Computed properties of TiNbCo3Al3 (Pmm2)

This crystal was derived from TiTaRu3Al3 (Pmm2; itself made from TiTaAl6 by substitution) by replacing Ta by Nb, then replacing Ru by Co.

The geometry is from r2SCAN (VASP, 450 eV cutoff) under symmetry constraints. Single-point runs followed with PBEsol+SOC (VASP). Values from PBEsol (GPAW) and the machine-learned potential PET-OMat-S follow a separate relaxation.

Computing times, on virtual CPUs of a shared Intel Xeon server
Method | k-points | One run
r2SCAN (VASP) | 9×12×4 | not given
PBEsol (GPAW) | 9×12×4 | 8.3 min on 8 CPUs
PBEsol+SOC (VASP) | 9×12×4 | not given
PET-OMat-S | n/a | under 1 s on 1 CPU
One run is the wall time to compute the 8-atom cell from scratch, at fixed geometry with those k-points, plus any analysis of its bands, orbitals and charges, which differs between methods.

A machine-learned potential finds that this structure, once disturbed, distorts and gains at least 22 meV per atom. r2SCAN tends to overstate a metal's moments. The density of states is a broadened average over interpolated bands, and can be 20% or more from the value at the Fermi level itself. The spins were started parallel, and another order may lie lower.

Formation energy (eV/atom): PBEsol gives −0.250, PET-OMat-S gives −0.246
Spin moment per atom (μB): PBEsol gives 0.05, PBEsol+SOC gives 0.23
Volume per atom (Å³): PBEsol gives 13.42, PET-OMat-S gives 13.81
Density of states at E_F (states/eV per atom): PBEsol gives 0.80, PBEsol+SOC gives 1.03

At 0 K, PET-OMat-S finds it unstable against strain.

The crystal is orthorhombic (Pmm2). Its primitive cell in extended XYZ format, in Å:
8
Lattice="4.3271 0 0 0 2.9169 0 0 0 8.7788" pbc="T T T"
Al 0 1.458 2.468
Al 2.164 0 6.667
Al 2.164 0 1.895
Ti 2.164 1.458 4.351
Co 2.164 1.458 8.64
Co 0 0 4.589
Co 0 1.458 6.552
Nb 0 0 8.733